Relaxed structures: PdNiSi

Superlattices of PdNiSi and PdPtSi were built with (100) interfaces. Each has n planes of Ni and then n of Pt, and n was varied. Each stands free: its atoms and lattice relaxed, so the two kinds of layer share one in-plane lattice. The two pure crystals are given unstrained, in the same structure.

PdNiSi (P4/nmm), relaxed in N12 (VASP):
{"group": "P4/nmm", "origin": 2, "cell": {"a": 3.504, "c": 6.1}, "sites": [["Ni", "2a", 0.25, 0.75, 0], ["Pd", "2c", 0.25, 0.25, 0.6332], ["Si", "2c", 0.25, 0.25, 0.2413]]}

Pd2NiPtSi2 (P-4m2), 1 + 1 superlattice, relaxed in r2SCAN (our DFT code):
{"group": "P-4m2", "cell": {"a": 3.657, "c": 6.179}, "sites": [["Ni", "1b", 0.5, 0.5, 0], ["Pd", "2g", 0, 0.5, 0.3744], ["Pt", "1a", 0, 0, 0], ["Si", "2g", 0, 0.5, 0.7511]]}

Pd2NiPtSi2 (P-4m2), 1 + 1 superlattice, relaxed in PBEsol (our DFT code):
{"group": "P-4m2", "cell": {"a": 3.63, "c": 6.176}, "sites": [["Ni", "1b", 0.5, 0.5, 0], ["Pd", "2g", 0, 0.5, 0.3724], ["Pt", "1a", 0, 0, 0], ["Si", "2g", 0, 0.5, 0.7489]]}

Pd2NiPtSi2 (P-4m2), 1 + 1 superlattice, relaxed in N12 (VASP):
{"group": "P-4m2", "cell": {"a": 3.616, "c": 6.21}, "sites": [["Ni", "1b", 0.5, 0.5, 0], ["Pd", "2g", 0, 0.5, 0.3734], ["Pt", "1a", 0, 0, 0], ["Si", "2g", 0, 0.5, 0.7505]]}

Pd2NiPtSi2 (P-4m2), 1 + 1 superlattice, relaxed in r2SCAN+rVV10 (our DFT code):
{"group": "P-4m2", "cell": {"a": 3.642, "c": 6.168}, "sites": [["Ni", "1b", 0.5, 0.5, 0], ["Pd", "2g", 0, 0.5, 0.3737], ["Pt", "1a", 0, 0, 0], ["Si", "2g", 0, 0.5, 0.7504]]}

Pd2NiPtSi2 (P-4m2), 1 + 1 superlattice, relaxed in HSE06 (our DFT code):
{"group": "P-4m2", "cell": {"a": 3.643, "c": 6.17}, "sites": [["Ni", "1b", 0.5, 0.5, 0], ["Pd", "2g", 0, 0.5, 0.3748], ["Pt", "1a", 0, 0, 0], ["Si", "2g", 0, 0.5, 0.7514]]}

Pd2NiPtSi2 (P21/m), 2 + 2 superlattice, relaxed in PBEsol (our DFT code):
{"group": "P2_1/m", "cell": {"a": 6.17, "b": 3.631, "c": 7.275, "beta": 90.2}, "sites": [["Ni", "2e", 0.0059, 0.25, 0.6143], ["Pd", "2e", 0.3694, 0.25, 0.3825], ["Pd", "2e", 0.3763, 0.25, 0.8667], ["Pt", "2e", 0.0042, 0.75, 0.8628], ["Si", "2e", 0.2494, 0.75, 0.6123], ["Si", "2e", 0.2504, 0.75, 0.1341]]}

Pd2NiPtSi2 (P21/m), 2 + 2 superlattice, relaxed in N12 (VASP):
{"group": "P2_1/m", "cell": {"a": 6.21, "b": 3.616, "c": 7.245, "beta": 90.03}, "sites": [["Ni", "2e", 0.0059, 0.25, 0.6137], ["Pd", "2e", 0.3717, 0.25, 0.3807], ["Pd", "2e", 0.3761, 0.25, 0.8694], ["Pt", "2e", 0.0021, 0.75, 0.8619], ["Si", "2e", 0.2479, 0.75, 0.6129], ["Si", "2e", 0.2496, 0.75, 0.1329]]}

Pd2NiPtSi2 (P21/m), 2 + 2 superlattice, relaxed in r2SCAN+rVV10 (our DFT code):
{"group": "P2_1/m", "cell": {"a": 6.162, "b": 3.643, "c": 7.304, "beta": 90.25}, "sites": [["Ni", "2e", 0.0057, 0.25, 0.6143], ["Pd", "2e", 0.3697, 0.25, 0.3834], ["Pd", "2e", 0.3787, 0.25, 0.8656], ["Pt", "2e", 0.0052, 0.75, 0.8628], ["Si", "2e", 0.248, 0.75, 0.1344], ["Si", "2e", 0.2483, 0.75, 0.6121]]}

Pd2NiPtSi2 (P21/m), 2 + 2 superlattice, relaxed in HSE06 (our DFT code):
{"group": "P2_1/m", "cell": {"a": 6.166, "b": 3.646, "c": 7.298, "beta": 90.18}, "sites": [["Ni", "2e", 0.0057, 0.25, 0.6144], ["Pd", "2e", 0.3716, 0.25, 0.383], ["Pd", "2e", 0.3788, 0.25, 0.8664], ["Pt", "2e", 0.0037, 0.75, 0.8628], ["Si", "2e", 0.2467, 0.75, 0.6119], ["Si", "2e", 0.2479, 0.75, 0.1343]]}

Pd2NiPtSi2 (Pmm2), 3 + 3 superlattice, relaxed in PBEsol (our DFT code):
{"group": "Pmm2", "cell": {"a": 3.646, "b": 10.887, "c": 6.163}, "sites": [["Ni", "1b", 0, 0.5, 0.0065], ["Ni", "2h", 0.5, 0.3468, 0.9936], ["Pd", "1a", 0, 0, 0.3806], ["Pd", "1d", 0.5, 0.5, 0.6313], ["Pd", "2g", 0, 0.344, 0.3692], ["Pd", "2h", 0.5, 0.1772, 0.6253], ["Pt", "1c", 0.5, 0, 0.0089], ["Pt", "2g", 0, 0.181, 0.9981], ["Si", "1a", 0, 0, 0.7502], ["Si", "1d", 0.5, 0.5, 0.2435], ["Si", "2g", 0, 0.3472, 0.751], ["Si", "2h", 0.5, 0.1797, 0.2522]]}

Pd2NiPtSi2 (Pmm2), 3 + 3 superlattice, relaxed in N12 (VASP):
{"group": "Pmm2", "cell": {"a": 3.639, "b": 10.817, "c": 6.205}, "sites": [["Ni", "1b", 0, 0.5, 0.009], ["Ni", "2h", 0.5, 0.3473, 0.9931], ["Pd", "1a", 0, 0, 0.3789], ["Pd", "1d", 0.5, 0.5, 0.6293], ["Pd", "2g", 0, 0.3421, 0.3721], ["Pd", "2h", 0.5, 0.1751, 0.6244], ["Pt", "1c", 0.5, 0, 0.0043], ["Pt", "2g", 0, 0.1817, 0.9995], ["Si", "1a", 0, 0, 0.7497], ["Si", "1d", 0.5, 0.5, 0.2437], ["Si", "2g", 0, 0.3472, 0.7531], ["Si", "2h", 0.5, 0.179, 0.2504]]}

Pd2NiPtSi2 (Pmm2), 3 + 3 superlattice, relaxed in r2SCAN+rVV10 (our DFT code):
{"group": "Pmm2", "cell": {"a": 3.657, "b": 10.935, "c": 6.154}, "sites": [["Ni", "1b", 0, 0.5, 0.0055], ["Ni", "2h", 0.5, 0.3467, 0.9943], ["Pd", "1a", 0, 0, 0.3835], ["Pd", "1d", 0.5, 0.5, 0.6315], ["Pd", "2g", 0, 0.3448, 0.3696], ["Pd", "2h", 0.5, 0.1782, 0.6234], ["Pt", "1c", 0.5, 0, 0.0097], ["Pt", "2g", 0, 0.1809, 0.9976], ["Si", "1a", 0, 0, 0.7528], ["Si", "1d", 0.5, 0.5, 0.2422], ["Si", "2g", 0, 0.3472, 0.7522], ["Si", "2h", 0.5, 0.1799, 0.2503]]}

Pd2NiPtSi2 (Pmm2), 3 + 3 superlattice, relaxed in HSE06 (our DFT code):
{"group": "Pmm2", "cell": {"a": 3.662, "b": 10.921, "c": 6.155}, "sites": [["Ni", "1b", 0, 0.5, 0.0061], ["Ni", "2h", 0.5, 0.3467, 0.9943], ["Pd", "1a", 0, 0, 0.3835], ["Pd", "1d", 0.5, 0.5, 0.6302], ["Pd", "2g", 0, 0.3444, 0.3713], ["Pd", "2h", 0.5, 0.1778, 0.6224], ["Pt", "1c", 0.5, 0, 0.0081], ["Pt", "2g", 0, 0.1809, 0.9981], ["Si", "1a", 0, 0, 0.7528], ["Si", "1d", 0.5, 0.5, 0.2412], ["Si", "2g", 0, 0.3476, 0.7537], ["Si", "2h", 0.5, 0.1801, 0.2493]]}

Pd2NiPtSi2 (P21/m), 4 + 4 superlattice, relaxed in r2SCAN (our DFT code):
{"group": "P2_1/m", "cell": {"a": 6.168, "b": 3.678, "c": 14.602, "beta": 90.1}, "sites": [["Ni", "2e", 0.0063, 0.25, 0.4423], ["Ni", "2e", 0.0073, 0.25, 0.673], ["Pd", "2e", 0.3683, 0.25, 0.5578], ["Pd", "2e", 0.3699, 0.25, 0.326], ["Pd", "2e", 0.3791, 0.25, 0.7992], ["Pd", "2e", 0.382, 0.25, 0.0663], ["Pt", "2e", 0.0041, 0.75, 0.7972], ["Pt", "2e", 0.0068, 0.75, 0.0672], ["Si", "2e", 0.2416, 0.75, 0.4415], ["Si", "2e", 0.2478, 0.75, 0.6719], ["Si", "2e", 0.2478, 0.75, 0.2022], ["Si", "2e", 0.2494, 0.75, 0.9329]]}

Pd2NiPtSi2 (P21/m), 4 + 4 superlattice, relaxed in PBEsol (our DFT code):
{"group": "P2_1/m", "cell": {"a": 6.169, "b": 3.656, "c": 14.466, "beta": 90.06}, "sites": [["Ni", "2e", 0.0081, 0.25, 0.6729], ["Ni", "2e", 0.0082, 0.25, 0.4423], ["Pd", "2e", 0.3686, 0.25, 0.558], ["Pd", "2e", 0.3697, 0.25, 0.3249], ["Pd", "2e", 0.3757, 0.25, 0.8005], ["Pd", "2e", 0.3787, 0.25, 0.0662], ["Pt", "2e", 0.0028, 0.75, 0.7972], ["Pt", "2e", 0.0067, 0.75, 0.0672], ["Si", "2e", 0.2434, 0.75, 0.4415], ["Si", "2e", 0.2491, 0.75, 0.6719], ["Si", "2e", 0.2512, 0.75, 0.202], ["Si", "2e", 0.2525, 0.75, 0.9328]]}

Pd2NiPtSi2 (P21/m), 4 + 4 superlattice, relaxed in N12 (VASP):
{"group": "P2_1/m", "cell": {"a": 6.208, "b": 3.655, "c": 14.357, "beta": 90.03}, "sites": [["Ni", "2e", 0.0086, 0.25, 0.8274], ["Ni", "2e", 0.0106, 0.25, 0.0577], ["Pd", "2e", 0.3708, 0.25, 0.9415], ["Pd", "2e", 0.3725, 0.25, 0.1766], ["Pd", "2e", 0.3761, 0.25, 0.6979], ["Pd", "2e", 0.3784, 0.25, 0.4338], ["Pt", "2e", 0.0007, 0.75, 0.7033], ["Pt", "2e", 0.0034, 0.75, 0.4327], ["Si", "2e", 0.2428, 0.75, 0.0583], ["Si", "2e", 0.247, 0.75, 0.8281], ["Si", "2e", 0.2499, 0.75, 0.2985], ["Si", "2e", 0.2518, 0.75, 0.5672]]}

Pd2NiPtSi2 (P21/m), 4 + 4 superlattice, relaxed in r2SCAN+rVV10 (our DFT code):
{"group": "P2_1/m", "cell": {"a": 6.158, "b": 3.665, "c": 14.537, "beta": 90.1}, "sites": [["Ni", "2e", 0.0068, 0.25, 0.4423], ["Ni", "2e", 0.0075, 0.25, 0.673], ["Pd", "2e", 0.3684, 0.25, 0.5579], ["Pd", "2e", 0.3698, 0.25, 0.3256], ["Pd", "2e", 0.378, 0.25, 0.7997], ["Pd", "2e", 0.3809, 0.25, 0.0663], ["Pt", "2e", 0.0038, 0.75, 0.7972], ["Pt", "2e", 0.0067, 0.75, 0.0672], ["Si", "2e", 0.242, 0.75, 0.4415], ["Si", "2e", 0.2482, 0.75, 0.6719], ["Si", "2e", 0.2489, 0.75, 0.2022], ["Si", "2e", 0.2505, 0.75, 0.9328]]}

Pd2NiPtSi2 (P21/m), 4 + 4 superlattice, relaxed in HSE06 (our DFT code):
{"group": "P2_1/m", "cell": {"a": 6.162, "b": 3.676, "c": 14.49, "beta": 90.09}, "sites": [["Ni", "2e", 0.0072, 0.25, 0.6729], ["Ni", "2e", 0.0077, 0.25, 0.4423], ["Pd", "2e", 0.3696, 0.25, 0.5579], ["Pd", "2e", 0.3719, 0.25, 0.3256], ["Pd", "2e", 0.3786, 0.25, 0.7998], ["Pd", "2e", 0.3818, 0.25, 0.0667], ["Pt", "2e", 0.0026, 0.75, 0.7971], ["Pt", "2e", 0.0058, 0.75, 0.0672], ["Si", "2e", 0.2412, 0.75, 0.4417], ["Si", "2e", 0.2464, 0.75, 0.6715], ["Si", "2e", 0.2485, 0.75, 0.2025], ["Si", "2e", 0.2498, 0.75, 0.9328]]}

PdPtSi (P4/nmm), relaxed in N12 (VASP):
{"group": "P4/nmm", "origin": 2, "cell": {"a": 3.766, "c": 6.216}, "sites": [["Pd", "2c", 0.25, 0.25, 0.622], ["Pt", "2a", 0.25, 0.75, 0], ["Si", "2c", 0.25, 0.25, 0.2526]]}

PdPtSi (P4/nmm), relaxed in r2SCAN+rVV10 (our DFT code):
{"group": "P4/nmm", "origin": 2, "cell": {"a": 3.798, "c": 6.193}, "sites": [["Pd", "2c", 0.25, 0.25, 0.6199], ["Pt", "2a", 0.25, 0.75, 0], ["Si", "2c", 0.25, 0.25, 0.2515]]}
